Relaxed structures: WPI

Hydrostatic pressure was applied to WPI. The atoms and the lattice relaxed at each pressure.

WPI (P-6m2), unstable to distortion according to a learned potential, relaxed in PBE+D3(BJ) (VASP):
{"group": "P-6m2", "cell": {"a": 3.332, "c": 12.19}, "sites": [["I", "2i", "2/3", "1/3", 0.3336], ["P", "2g", 0, 0, 0.1227], ["W", "1b", 0, 0, 0.5], ["W", "1e", "2/3", "1/3", 0]]}

WPI (P-6m2), at 2 GPa, relaxed in PBE+D3(BJ) (VASP):
{"group": "P-6m2", "cell": {"a": 3.305, "c": 12.105}, "sites": [["I", "2i", "2/3", "1/3", 0.3325], ["P", "2g", 0, 0, 0.1245], ["W", "1b", 0, 0, 0.5], ["W", "1e", "2/3", "1/3", 0]]}

WPI (P-6m2), at 4 GPa, relaxed in PBE+D3(BJ) (VASP):
{"group": "P-6m2", "cell": {"a": 3.282, "c": 12.035}, "sites": [["I", "2i", "2/3", "1/3", 0.3316], ["P", "2g", 0, 0, 0.1259], ["W", "1b", 0, 0, 0.5], ["W", "1e", "2/3", "1/3", 0]]}

WPI (P-6m2), at 8 GPa, relaxed in PBE+D3(BJ) (VASP):
{"group": "P-6m2", "cell": {"a": 3.241, "c": 11.924}, "sites": [["I", "2i", "2/3", "1/3", 0.3303], ["P", "2g", 0, 0, 0.1282], ["W", "1b", 0, 0, 0.5], ["W", "1e", "2/3", "1/3", 0]]}
